Tetragonal Ba2Cu2CoO2Se2 from first principles

This crystal was modelled from Ba2Cu2CoO2S2 (I4/mmm) by replacing S by Se.

PBEsol: plane-wave DFT (our DFT code), gave the structure
SevenNet-l3i5: machine-learned potential, relaxed for itself
MS1: meta-GGA DFT (VASP), at the PBEsol geometry
r2SCAN: meta-GGA DFT (VASP), relaxed for itself

Computing times, on virtual CPUs of a shared AMD EPYC server
Method | k-points | One run
PBEsol (our DFT code) | 8×8×8 | 2 min on 1 CPU
MS1 (VASP) | 8×8×8 | not given
r2SCAN (VASP) | 8×8×8 | not given
SevenNet-l3i5 | n/a | under 1 s on 1 CPU
One run is the wall time to compute the 9-atom cell from scratch, at fixed geometry with those k-points, plus any analysis of its bands, orbitals and charges, which differs between methods.

MS1 is a meta-GGA “made simple”, with one fitted parameter. The density of states is a broadened average over interpolated bands, and can be 20% or more from the value at the Fermi level itself. The spins were started parallel, and another order may lie lower.

data_Ba2Cu2CoO2Se2
_symmetry_space_group_name_H-M 'I4/mmm'
_symmetry_Int_Tables_number 139
_cell_length_a 3.93
_cell_length_b 3.93
_cell_length_c 20.424
_cell_angle_alpha 90
_cell_angle_beta 90
_cell_angle_gamma 90
loop_
_atom_site_label
_atom_site_fract_x
_atom_site_fract_y
_atom_site_fract_z
O1 0 0.5 0
Se1 0 0 0.1777
Co1 0 0 0
Cu1 0 0.5 0.25
Ba1 0 0 0.4086

Property | Method and value
Formation energy (eV/atom) | PBEsol gives −1.307
Spin moment per atom (μB) | PBEsol gives 0.23, MS1 gives 0.26, r2SCAN gives 0.30
Volume per atom (Å³) | PBEsol gives 17.52, SevenNet-l3i5 gives 18.78
Bulk modulus (GPa) | SevenNet-l3i5 gives 62
Density of states at E_F (states/eV per atom) | PBEsol gives 0.44, MS1 gives 0.30, r2SCAN gives 0.26
Highest phonon at Γ (cm⁻¹) | PBEsol gives 445, SevenNet-l3i5 gives 306

It has no band gap in PBEsol. The hybrid HSE06 in our DFT code has no result, as its electronic state failed the program's own checks. The hybrid HSE06 in the program VASP has no result, as it failed a test of convergence.

At 0 K, PBEsol finds no imaginary vibration at the zone centre, though SevenNet-l3i5 finds it unstable, with imaginary vibration at the zone centre (down to 126i cm⁻¹).